Trigonal Sn5S3SeTe from first principles

This crystal was built from Pb5S3SeTe (R3m; itself made from PbS by substitution) by replacing Pb by Sn.

Structure relaxed by r2SCAN in the program VASP. Relaxed separately: PBEsol (VASP) and the machine-learned potential SevenNet-l3i5.

Computing times, on virtual CPUs of a shared AMD EPYC server
Method | k-points | One run
r2SCAN (VASP) | 8×8×8 | 4 min on 12 CPUs
PBEsol (VASP) | 8×8×8 | 3.8 min on 4 CPUs
HSE06 (VASP) | 5×5×5 | 95 min on 16 CPUs
SevenNet-l3i5 | n/a | under 1 s on 1 CPU
One run is the wall time to compute the 10-atom cell from scratch, at fixed geometry with those k-points, plus any analysis of its bands, orbitals and charges, which differs between methods.

A machine-learned potential finds that this structure, once disturbed, distorts and gains at least 8 meV per atom. Spin-orbit coupling is left out of the properties listed below, though the crystal holds Te. The formation energy's elemental references include the S8 molecule. A review of the runs doubts the band gap from PBEsol (VASP), as this method may have relaxed the cell to another structure than the given one.

Trigonal, R3m (No. 160, hexagonal axes), with a = 4.204 Å, c = 53.076 Å
S 3a (0, 0, 0.3038), 3a (0, 0, 0.9072), 3a (0, 0, 0.7004)
Se 3a (0, 0, 0.0986)
Te 3a (0, 0, 0.5031)
Sn 3a (0, 0, 0.9965), 3a (0, 0, 0.6000), 3a (0, 0, 0.2035), 3a (0, 0, 0.7941), 3a (0, 0, 0.3930)

Band gap (eV): r2SCAN gives 0.28, PBEsol gives 0.00
Formation energy (eV/atom): r2SCAN gives −0.361, PBEsol gives −0.411, SevenNet-l3i5 gives −0.385
Volume per atom (Å³): r2SCAN gives 27.08, PBEsol gives 25.54, SevenNet-l3i5 gives 27.35
Bulk modulus (GPa): SevenNet-l3i5 gives 36

The r2SCAN gap is so narrow that the bands may be crossed or inverted.

At 0 K, SevenNet-l3i5 finds no imaginary vibration in a supercell of 40 atoms.